Relaxed structures: Li2CdSiTe4

Shear strain was applied to Li2CdSiTe4 between [100] and [001]. The strain is the decrease of the right angle between them, in hundredths of a radian. Only the atoms relaxed in the strained cells.

Li2CdSiTe4 (I-4), +2.25% shear strain between [100] and [001], relaxed in PBE:
8
Lattice="-3.1619 6.035 -3.2302 3.2985 6.1077 3.2302 3.1619 -6.035 -3.2302" pbc="T T T"
Si 0.037 3.036 -3.225
Te 1.561 1.598 -1.786
Te -1.395 4.453 -1.677
Te 4.641 -1.552 -1.517
Te 1.789 7.717 -1.429
Li 3.253 3.072 -0.013
Li 0.086 6.071 -0.03
Cd 3.291 6.108 3.217

Li2CdSiTe4 (I-4), +4.5% shear strain between [100] and [001], relaxed in PBE:
8
Lattice="-3.0936 5.9987 -3.2302 3.3668 6.144 3.2302 3.0936 -5.9987 -3.2302" pbc="T T T"
Si 0.073 3.036 -3.22
Te 1.588 1.593 -1.779
Te -1.353 4.438 -1.659
Te 4.615 -1.5 -1.499
Te 1.882 7.758 -1.42
Li 0.171 6.069 -0.061
Li 3.277 3.108 -0.026
Cd 3.351 6.146 3.204

Li2CdSiTe4 (I-4), +6.75% shear strain between [100] and [001], relaxed in PBE:
8
Lattice="-3.0253 5.9623 -3.2302 3.4351 6.1804 3.2302 3.0253 -5.9623 -3.2302" pbc="T T T"
Si 0.11 3.036 -3.215
Te 1.614 1.587 -1.773
Te -1.312 4.424 -1.642
Te 4.589 -1.449 -1.481
Te 1.975 7.8 -1.411
Li 0.257 6.065 -0.091
Li 3.3 3.144 -0.039
Cd 3.412 6.185 3.191
